Relaxed structures: In6As5Sb

The amount of Cd in In6As5Sb was varied, by putting it in place of one In atom (site 2 of 6) in cells of 36 and 12 atoms. In each cell the atoms and the lattice relaxed.

In6As5Sb (P3m1), relaxed in PBE (SIESTA):
{"group": "P3m1", "cell": {"a": 4.442, "c": 21.948}, "sites": [["As", "1b", "1/3", "2/3", 0.5447], ["As", "1b", "1/3", "2/3", 0.8718], ["As", "1c", "2/3", "1/3", 0.0352], ["As", "1c", "2/3", "1/3", 0.3812], ["As", "1c", "2/3", "1/3", 0.7083], ["In", "1b", "1/3", "2/3", 0.341], ["In", "1b", "1/3", "2/3", 0.6681], ["In", "1b", "1/3", "2/3", 0.995], ["In", "1c", "2/3", "1/3", 0.1579], ["In", "1c", "2/3", "1/3", 0.5047], ["In", "1c", "2/3", "1/3", 0.8315], ["Sb", "1b", "1/3", "2/3", 0.2096]]}

Cd substituting for In (site 2 of 6) in In6As5Sb (P3m1), 5.56% Cd, relaxed in r2SCAN (VASP):
{"group": "P31m", "cell": {"a": 7.531, "c": 21.595}, "sites": [["As", "1a", 0, 0, 0.5456], ["As", "1a", 0, 0, 0.8721], ["As", "2b", "1/3", "2/3", 0.5447], ["As", "2b", "1/3", "2/3", 0.8723], ["As", "3c", 0, 0.3323, 0.3818], ["As", "3c", 0, 0.3341, 0.0341], ["As", "3c", 0, 0.3343, 0.7084], ["Cd", "1a", 0, 0, 0.995], ["In", "1a", 0, 0, 0.3401], ["In", "1a", 0, 0, 0.6691], ["In", "2b", "1/3", "2/3", 0.3422], ["In", "2b", "1/3", "2/3", 0.668], ["In", "2b", "1/3", "2/3", 0.9962], ["In", "3c", 0, 0.3309, 0.8319], ["In", "3c", 0, 0.3325, 0.5051], ["In", "3c", 0, 0.3364, 0.1546], ["Sb", "1a", 0, 0, 0.2086], ["Sb", "2b", "1/3", "2/3", 0.211]]}

Cd substituting for In (site 2 of 6) in In6As5Sb (P3m1), 5.56% Cd, relaxed in PBEsol (VASP):
{"group": "P31m", "cell": {"a": 7.503, "c": 21.55}, "sites": [["As", "1a", 0, 0, 0.5457], ["As", "1a", 0, 0, 0.8729], ["As", "2b", "1/3", "2/3", 0.5447], ["As", "2b", "1/3", "2/3", 0.8725], ["As", "3c", 0, 0.3321, 0.3817], ["As", "3c", 0, 0.3326, 0.0338], ["As", "3c", 0, 0.3343, 0.7085], ["Cd", "1a", 0, 0, 0.9951], ["In", "1a", 0, 0, 0.34], ["In", "1a", 0, 0, 0.669], ["In", "2b", "1/3", "2/3", 0.3425], ["In", "2b", "1/3", "2/3", 0.6678], ["In", "2b", "1/3", "2/3", 0.9962], ["In", "3c", 0, 0.3308, 0.8318], ["In", "3c", 0, 0.3325, 0.5049], ["In", "3c", 0, 0.3366, 0.1546], ["Sb", "1a", 0, 0, 0.2086], ["Sb", "2b", "1/3", "2/3", 0.2112]]}

Cd substituting for In (site 2 of 6) in In6As5Sb (P3m1), 5.56% Cd, relaxed in PBE (SIESTA):
{"group": "P31m", "cell": {"a": 7.675, "c": 22.006}, "sites": [["As", "1a", 0, 0, 0.5455], ["As", "1a", 0, 0, 0.8727], ["As", "2b", "1/3", "2/3", 0.5446], ["As", "2b", "1/3", "2/3", 0.8725], ["As", "3c", 0, 0.3322, 0.3815], ["As", "3c", 0, 0.3334, 0.0341], ["As", "3c", 0, 0.3343, 0.7085], ["Cd", "1a", 0, 0, 0.9953], ["In", "1a", 0, 0, 0.34], ["In", "1a", 0, 0, 0.669], ["In", "2b", "1/3", "2/3", 0.3422], ["In", "2b", "1/3", "2/3", 0.6679], ["In", "2b", "1/3", "2/3", 0.9962], ["In", "3c", 0, 0.3309, 0.8319], ["In", "3c", 0, 0.3325, 0.5049], ["In", "3c", 0, 0.3364, 0.1548], ["Sb", "1a", 0, 0, 0.2084], ["Sb", "2b", "1/3", "2/3", 0.2109]]}

Cd substituting for In (site 2 of 6) in In6As5Sb (P3m1), 16.7% Cd, spin-polarized, relaxed in r2SCAN (VASP):
12
Lattice="-4.3255 0 0 2.1627 3.746 0 0 0 -21.7959" pbc="T T T"
Cd 0 2.497 -21.649
As 0 2.497 -19.001
In -2.163 1.249 -18.105
As -2.163 1.249 -15.427
In 0 2.497 -14.551
As 0 2.497 -11.884
In -2.163 1.249 -11.009
As -2.163 1.249 -8.344
In 0 2.497 -7.462
Sb 0 2.497 -4.623
In -2.163 1.249 -3.353
As -2.163 1.249 -0.795

Cd substituting for In (site 2 of 6) in In6As5Sb (P3m1), 16.7% Cd, spin-polarized, relaxed in PBEsol (VASP):
12
Lattice="-4.3132 0 0 2.1566 3.7354 0 0 0 -21.6476" pbc="T T T"
Cd 0 2.49 -21.538
As 0 2.49 -18.893
In -2.157 1.245 -18.009
As -2.157 1.245 -15.336
In 0 2.49 -14.465
As 0 2.49 -11.805
In -2.157 1.245 -10.931
As -2.157 1.245 -8.276
In 0 2.49 -7.396
Sb 0 2.49 -4.57
In -2.157 1.245 -3.309
As -2.157 1.245 -0.748

Cd substituting for In (site 2 of 6) in In6As5Sb (P3m1), 16.7% Cd, spin-polarized, relaxed in PBE (SIESTA):
12
Lattice="-4.4083 0 0 2.2042 3.8177 0 0 0 -22.1709" pbc="T T T"
Cd 0 2.545 -22.033
As 0 2.545 -19.34
In -2.204 1.273 -18.43
As -2.204 1.273 -15.701
In 0 2.545 -14.806
As 0 2.545 -12.087
In -2.204 1.273 -11.194
As -2.204 1.273 -8.478
In 0 2.545 -7.579
Sb 0 2.545 -4.689
In -2.204 1.273 -3.411
As -2.204 1.273 -0.798
